Crystal record: Zn3Te2Cl2 (I213)

Zn3Te2Cl2 was derived from Hg3Te2Cl2 (I213) by replacing Hg by Zn.

We optimised the atoms and lattice with plane-wave r2SCAN in our DFT code, keeping the symmetry. For comparison we relaxed it with the hybrid HSE06 (VASP), PBEsol (our DFT code) and the hybrid PBE0-1/3+SOC (our DFT code).

Computing times, on virtual CPUs of a shared AMD EPYC server
Method | k-points | One run
r2SCAN (our DFT code) | 4×4×4 | 44 s on 1 CPU
PBEsol (our DFT code) | 4×4×4 | 28 s on 1 CPU
PBE0-1/3+SOC (our DFT code) | 2×2×2 | 2.9 min on 4 CPUs
HSE06 (VASP) | 2×2×2 | not given
One run is the wall time to compute the 14-atom cell from scratch, at fixed geometry with those k-points, plus any analysis of its bands, orbitals and charges, which differs between methods. Semilocal runs correct the energies, forces and stresses of PBE0-1/3+SOC (our DFT code) and HSE06 (VASP) for a coarse k-mesh, and a single run's time leaves them out.

A machine-learned potential finds that this structure, once disturbed, distorts and gains at least 37 meV per atom. PBE0-1/3 is a global hybrid on PBE, with a third of exact exchange in place of PBE0's quarter. PBE0-1/3 typically makes a semiconductor's gap 1.1 eV too wide. The HSE06 k-mesh is coarse, which can put its gap about 0.05 eV off.

The crystal is cubic, I213 (No. 199), with a = 9.026 Å. Its sites are Cl 8a (0.254, 0.254, 0.254); Te 8a (0.015, 0.485, 0.515); Zn 12b (0, 1/4, 0.887). Zn has 2 Cl at 2.56 and 2 Te at 2.55 Å.

At 0 K, r2SCAN finds a vibration that is very soft or unstable, though PBEsol finds no imaginary vibration at the zone centre.

Band gap (eV): r2SCAN gives 2.15, HSE06 gives 2.52, PBEsol gives 1.70, PBE0-1/3+SOC gives 3.65
Formation energy (eV/atom): r2SCAN gives −0.760, HSE06 gives −0.736, PBEsol gives −0.585
Volume per atom (Å³): r2SCAN gives 26.26, HSE06 gives 26.77, PBEsol gives 25.25, PBE0-1/3+SOC gives 26.58
Mean static permittivity: PBEsol gives 15.1
Bulk modulus (GPa): PBEsol gives 28, PBE0-1/3+SOC gives 28
Harmonic-mean electron mass (m_e): r2SCAN gives 0.209, HSE06 gives 0.203, PBEsol gives 0.189

In r2SCAN the gap is nearly direct; the valence edge is mainly Te p; the conduction edge is mainly Zn s. Local-orbital PBEsol+D3 in the program SIESTA disagrees on the harmonic-mean electron mass, giving 0.490 m_e. mBEEF in the program VASP has no result, as its relaxation didn't settle in 14 steps.